Magnetic moments of Gd4Pt7Si2 (Pbam)

The starting structure is that of Sc4Pt7Si2 (Pbam), with Sc replaced by Gd.

Method
VASP relaxed the atoms and the lattice in PBE+U, with PBE PAW potentials (Si, Gd, Pt), a 520 eV cutoff, Gaussian smearing of 0.1 eV, U = 6 eV on Gd f and 4×2×7 k-points along the computed cell's own vectors. The spins are collinear and spin–orbit coupling is left out, so no moment has an orbital part. An atom's moment is the part within a sphere round it, so the atoms' moments needn't add up to the cell's. In a test, a search of spin orders like the one below ended with antiparallel spins for three in four known antiferromagnets, and with parallel ones for seven in eight ferromagnets.

Computing times, on virtual CPUs of a shared Intel Xeon server
Method | k-points | Work | Runs | Total CPU time
PBE+U (VASP) | 4×2×7 | 1 cell of 26 atoms, relaxed | 5 | 65 h
A total includes any relaxation, mostly from another method's geometry, and further runs for band edges, spin states, other properties or references, whose cells and meshes can differ.

The PBE+U formation energy is against the pure elements, each relaxed by the same method, and has no fitted corrections. In a test on known compounds, such values lay typically 0.05 eV per atom from measured enthalpies, and over 0.18 in one case of ten. It doesn't show whether the crystal is stable against other compounds.

Structure
The crystal is orthorhombic, Pbam (No. 55), with a = 6.982 Å, b = 17.071 Å, c = 4.128 Å. These and the sites are of the conventional cell, and the computed one has 26 atoms.

Element | Site | Position | Spin moment in PBE+U (μB)
Si | 4h | 0.3509, 0.1837, 1/2 | −0.01
Gd | 4g | 0.2831, 0.4596, 0 | 6.90
Gd | 4g | 0.0385, 0.2117, 0 | 6.90
Pt | 4g | 0.4123, 0.1162, 0 | −0.03
Pt | 4h | 0.0999, 0.0801, 1/2 | −0.04
Pt | 2d | 0, 1/2, 1/2 | −0.03
Pt | 4h | 0.2176, 0.3243, 1/2 | −0.03

Results
Property | Method and value
Net spin moment of the 26-atom cell | PBE+U gives 57.09 μB
Formation energy | PBE+U gives −1.085 eV/atom
Volume | PBE+U gives 18.93 Å³ per atom

In PBE+U the state given has parallel spins, and no gap or one of under 0.1 eV. Its spins started with sizes of 7 μB on Gd. The crystal was first relaxed from a start with parallel spins, and two other patterns of signs were then tried at that geometry. The first state is the one given. The nearest other had antiparallel spins that cancel, and lay 2 meV per atom of Gd above it. So small a difference leaves the true order open. The relaxation kept the symmetry of the atoms and their starting spins. Any distortions of under 0.02 Å were then averaged out.